Relaxed structures: N

In pure N, every N atom was replaced by P or As. Each began in the structure of N, and the atoms and the lattice relaxed within its symmetry.

N (Pa-3), relaxed in vdW-DF3-opt2 (Quantum ESPRESSO):
{"group": "Pa-3", "cell": {"a": 5.447}, "sites": [["N", "8c", 0.0587, 0.0587, 0.0587]]}

N (Pa-3), relaxed in LDA (Quantum ESPRESSO):
{"group": "Pa-3", "cell": {"a": 5.199}, "sites": [["N", "8c", 0.0611, 0.0611, 0.0611]]}

P (Pa-3), unstable to distortion according to a learned potential, relaxed in r2SCAN+D3(BJ) (VASP):
{"group": "Pa-3", "cell": {"a": 6.542}, "sites": [["P", "8c", 0.0834, 0.0834, 0.0834]]}

P (Pa-3), unstable to distortion according to a learned potential, relaxed in rev-vdW-DF2 (VASP):
{"group": "Pa-3", "cell": {"a": 6.391}, "sites": [["P", "8c", 0.0866, 0.0866, 0.0866]]}

P (Pa-3), unstable to distortion according to a learned potential, relaxed in vdW-DF3-opt2 (Quantum ESPRESSO):
{"group": "Pa-3", "cell": {"a": 6.309}, "sites": [["P", "8c", 0.0881, 0.0881, 0.0881]]}

As (Pm-3m), unstable to distortion according to a learned potential, relaxed in r2SCAN+D3(BJ) (VASP):
{"group": "Pm-3m", "cell": {"a": 2.684}, "sites": [["As", "1b", 0.5, 0.5, 0.5]]}

As (Pm-3m), unstable to distortion according to a learned potential, relaxed in rev-vdW-DF2 (VASP):
{"group": "Pm-3m", "cell": {"a": 2.724}, "sites": [["As", "1b", 0.5, 0.5, 0.5]]}

As (Pm-3m), unstable to distortion according to a learned potential, relaxed in vdW-DF3-opt2 (Quantum ESPRESSO):
{"group": "Pm-3m", "cell": {"a": 2.726}, "sites": [["As", "1b", 0.5, 0.5, 0.5]]}
